HfTiN2 (P2/m)

The starting structure is that of TiN (Fm-3m), with 1/2 of the Ti replaced by Hf in one ordered arrangement.

The geometry is from PBEsol (VASP, 520 eV cutoff) under symmetry constraints. Values from the machine-learned potential PET-OMat-S follow a separate relaxation.

Computing times, on virtual CPUs of a shared server
Method | k-points | One run
PBEsol (VASP) | 6×11×5 | 2.6 min on 4 CPUs
r2SCAN (VASP) | 6×11×5 | 5.8 min on 4 CPUs
PET-OMat-S | n/a | under 1 s on 1 CPU
One run is the wall time to compute the 12-atom cell from scratch, at fixed geometry with those k-points, plus any analysis of its bands, orbitals and charges, which differs between methods.

The density of states is a broadened average over interpolated bands, and can be 20% or more from the value at the Fermi level itself.

Method | Formation energy (eV/atom) | Volume per atom (Å³) | Bulk modulus (GPa) | Density of states within 0.4 eV of E_F (states/eV per atom)
PBEsol | −1.946 | 10.41 | n/a | 0.38
PET-OMat-S | −1.784 | 10.75 | 253 | n/a

It has no band gap in PBEsol, and the states at the Fermi level are mainly Ti d and Hf d.

At 0 K, PET-OMat-S finds no imaginary vibration in a supercell of 48 atoms.

data_HfTiN2
_symmetry_space_group_name_H-M 'P2/m'
_symmetry_Int_Tables_number 10
_cell_length_a 5.34
_cell_length_b 3.094
_cell_length_c 7.559
_cell_angle_alpha 90
_cell_angle_beta 90.22
_cell_angle_gamma 90
loop_
_atom_site_label
_atom_site_fract_x
_atom_site_fract_y
_atom_site_fract_z
N1 0.3405 0 0.3363
N2 0.1735 0.5 0.6693
N3 0.5 0.5 0
N4 0 0 0
Ti1 0.6607 0 0.1714
Ti2 0.5 0.5 0.5
Hf1 0.1735 0.5 0.1643
Hf2 0 0 0.5